Relaxed structures: HgZnS2

In HgZnS2, one S atom in 16 was replaced by P or Cl. All runs used one cell of 32 atoms, in which the atoms and the lattice relaxed.

HgZnS2 (P-4m2), relaxed in r2SCAN+rVV10 (our DFT code):
{"group": "P-4m2", "cell": {"a": 3.942, "c": 5.724}, "sites": [["Hg", "1a", 0, 0, 0], ["S", "2g", 0, 0.5, 0.2799], ["Zn", "1c", 0.5, 0.5, 0.5]]}

HgZnS2 (P-4m2), relaxed in HSE06 (our DFT code):
{"group": "P-4m2", "cell": {"a": 3.988, "c": 5.727}, "sites": [["Hg", "1a", 0, 0, 0], ["S", "2g", 0, 0.5, 0.2768], ["Zn", "1c", 0.5, 0.5, 0.5]]}

HgZnS2 (P-4m2), relaxed in LDA (CP2K):
{"group": "P-4m2", "cell": {"a": 3.903, "c": 5.648}, "sites": [["Hg", "1a", 0, 0, 0], ["S", "2g", 0, 0.5, 0.2798], ["Zn", "1c", 0.5, 0.5, 0.5]]}

P substituting for S in HgZnS2 (P-4m2), 1 in 16, relaxed in r2SCAN (our DFT code):
{"group": "Fmm2", "cell": {"a": 15.811, "b": 15.82, "c": 11.534}, "sites": [["Hg", "8d", 0.112, 0, 0.1299], ["Hg", "8d", 0.1266, 0, 0.6231], ["Hg", "16e", 0.1255, 0.2464, 0.1246], ["P", "4a", 0, 0, 0.2739], ["S", "4a", 0, 0, 0.7619], ["S", "8b", 0.25, 0.25, 0.2653], ["S", "8c", 0, 0.2492, 0.7642], ["S", "8d", 0.2488, 0, 0.2623], ["S", "16e", 0.1254, 0.1231, 0.9835], ["S", "16e", 0.1257, 0.1269, 0.4869], ["Zn", "8c", 0, 0.1242, 0.8735], ["Zn", "8c", 0, 0.1265, 0.376], ["Zn", "16e", 0.2495, 0.1238, 0.3739]]}

P substituting for S in HgZnS2 (P-4m2), 1 in 16, relaxed in PBEsol (our DFT code):
{"group": "Fmm2", "cell": {"a": 15.715, "b": 15.725, "c": 11.413}, "sites": [["Hg", "8d", 0.1133, 0, 0.1298], ["Hg", "8d", 0.1263, 0, 0.6231], ["Hg", "16e", 0.1255, 0.2468, 0.1247], ["P", "4a", 0, 0, 0.2732], ["S", "4a", 0, 0, 0.7617], ["S", "8b", 0.25, 0.25, 0.2649], ["S", "8c", 0, 0.2492, 0.7637], ["S", "8d", 0.2489, 0, 0.2617], ["S", "16e", 0.1254, 0.1232, 0.9842], ["S", "16e", 0.1257, 0.1268, 0.4872], ["Zn", "8c", 0, 0.1242, 0.8738], ["Zn", "8c", 0, 0.1265, 0.3758], ["Zn", "16e", 0.2495, 0.1238, 0.3739]]}

P substituting for S in HgZnS2 (P-4m2), 1 in 16, relaxed in r2SCAN+rVV10 (our DFT code):
{"group": "Fmm2", "cell": {"a": 15.724, "b": 15.736, "c": 11.491}, "sites": [["Hg", "8d", 0.1118, 0, 0.13], ["Hg", "8d", 0.1266, 0, 0.6228], ["Hg", "16e", 0.1256, 0.2459, 0.1247], ["P", "4a", 0, 0, 0.2747], ["S", "4a", 0, 0, 0.7616], ["S", "8b", 0.25, 0.25, 0.2654], ["S", "8c", 0, 0.2492, 0.7641], ["S", "8d", 0.2486, 0, 0.2619], ["S", "16e", 0.1255, 0.1228, 0.9833], ["S", "16e", 0.1258, 0.1271, 0.4871], ["Zn", "8c", 0, 0.1241, 0.8734], ["Zn", "8c", 0, 0.1268, 0.3764], ["Zn", "16e", 0.2493, 0.1237, 0.3738]]}

P substituting for S in HgZnS2 (P-4m2), 1 in 16, relaxed in LDA (CP2K):
{"group": "Fmm2", "cell": {"a": 15.568, "b": 15.581, "c": 11.339}, "sites": [["Hg", "8d", 0.1135, 0, 0.1292], ["Hg", "8d", 0.1262, 0, 0.6231], ["Hg", "16e", 0.1256, 0.2468, 0.1248], ["P", "4a", 0, 0, 0.2733], ["S", "4a", 0, 0, 0.7621], ["S", "8b", 0.25, 0.25, 0.2654], ["S", "8c", 0, 0.2493, 0.7641], ["S", "8d", 0.2487, 0, 0.2619], ["S", "16e", 0.1254, 0.1232, 0.9838], ["S", "16e", 0.1257, 0.1268, 0.487], ["Zn", "8c", 0, 0.1244, 0.8737], ["Zn", "8c", 0, 0.1265, 0.376], ["Zn", "16e", 0.2495, 0.1238, 0.3739]]}

Cl substituting for S in HgZnS2 (P-4m2), 1 in 16, relaxed in r2SCAN (our DFT code):
{"group": "Fmm2", "cell": {"a": 15.879, "b": 15.976, "c": 11.636}, "sites": [["Cl", "4a", 0, 0, 0.2715], ["Hg", "8d", 0.1233, 0, 0.627], ["Hg", "8d", 0.1473, 0, 0.1072], ["Hg", "16e", 0.1248, 0.249, 0.6257], ["S", "4a", 0, 0, 0.7674], ["S", "8b", 0.25, 0.25, 0.2643], ["S", "8c", 0, 0.2499, 0.7658], ["S", "8d", 0.2496, 0, 0.269], ["S", "16e", 0.125, 0.1274, 0.9835], ["S", "16e", 0.1255, 0.1242, 0.4861], ["Zn", "8c", 0, 0.125, 0.8742], ["Zn", "8c", 0, 0.1322, 0.384], ["Zn", "16e", 0.2493, 0.1272, 0.3742]]}

Cl substituting for S in HgZnS2 (P-4m2), 1 in 16, relaxed in PBEsol (our DFT code):
{"group": "Fmm2", "cell": {"a": 15.788, "b": 15.885, "c": 11.5}, "sites": [["Cl", "4a", 0, 0, 0.2701], ["Hg", "8d", 0.124, 0, 0.6273], ["Hg", "8d", 0.1459, 0, 0.1076], ["Hg", "16e", 0.1249, 0.2488, 0.6256], ["S", "4a", 0, 0, 0.7665], ["S", "8b", 0.25, 0.25, 0.2638], ["S", "8c", 0, 0.2499, 0.765], ["S", "8d", 0.2495, 0, 0.2686], ["S", "16e", 0.1249, 0.1276, 0.9842], ["S", "16e", 0.1255, 0.1241, 0.4867], ["Zn", "8c", 0, 0.1249, 0.8739], ["Zn", "8c", 0, 0.1319, 0.3836], ["Zn", "16e", 0.2494, 0.1272, 0.3744]]}

Cl substituting for S in HgZnS2 (P-4m2), 1 in 16, relaxed in r2SCAN+rVV10 (our DFT code):
{"group": "Fmm2", "cell": {"a": 15.786, "b": 15.889, "c": 11.587}, "sites": [["Cl", "4a", 0, 0, 0.2698], ["Hg", "8d", 0.1237, 0, 0.6276], ["Hg", "8d", 0.1467, 0, 0.1078], ["Hg", "16e", 0.1248, 0.2486, 0.6254], ["S", "4a", 0, 0, 0.7675], ["S", "8b", 0.25, 0.25, 0.2643], ["S", "8c", 0, 0.25, 0.2656], ["S", "8d", 0.2495, 0, 0.2695], ["S", "16e", 0.1248, 0.1276, 0.9838], ["S", "16e", 0.1255, 0.1239, 0.486], ["Zn", "8c", 0, 0.1251, 0.8741], ["Zn", "8c", 0, 0.1318, 0.3834], ["Zn", "16e", 0.2494, 0.1273, 0.3744]]}

Cl substituting for S in HgZnS2 (P-4m2), 1 in 16, relaxed in HSE06 (our DFT code):
{"group": "Fmm2", "cell": {"a": 15.984, "b": 16.101, "c": 11.593}, "sites": [["Cl", "4a", 0, 0, 0.2725], ["Hg", "8d", 0.1234, 0, 0.6267], ["Hg", "8d", 0.1471, 0, 0.1057], ["Hg", "16e", 0.125, 0.2493, 0.6259], ["S", "4a", 0, 0, 0.7656], ["S", "8b", 0.25, 0.25, 0.263], ["S", "8c", 0, 0.2499, 0.7644], ["S", "8d", 0.2496, 0, 0.267], ["S", "16e", 0.1251, 0.1275, 0.985], ["S", "16e", 0.1254, 0.1245, 0.4881], ["Zn", "8c", 0, 0.1249, 0.8739], ["Zn", "8c", 0, 0.1324, 0.3844], ["Zn", "16e", 0.249, 0.1272, 0.374]]}

Cl substituting for S in HgZnS2 (P-4m2), 1 in 16, relaxed in LDA (CP2K):
{"group": "Fmm2", "cell": {"a": 15.627, "b": 15.739, "c": 11.417}, "sites": [["Cl", "4a", 0, 0, 0.269], ["Hg", "8d", 0.1249, 0, 0.6273], ["Hg", "8d", 0.1441, 0, 0.1094], ["Hg", "16e", 0.1248, 0.2488, 0.6253], ["S", "4a", 0, 0, 0.7661], ["S", "8b", 0.25, 0.25, 0.2641], ["S", "8c", 0, 0.2498, 0.7654], ["S", "8d", 0.2494, 0, 0.2695], ["S", "16e", 0.1247, 0.1275, 0.984], ["S", "16e", 0.1255, 0.1239, 0.4862], ["Zn", "8c", 0, 0.1246, 0.8737], ["Zn", "8c", 0, 0.1316, 0.383], ["Zn", "16e", 0.2495, 0.1272, 0.3745]]}
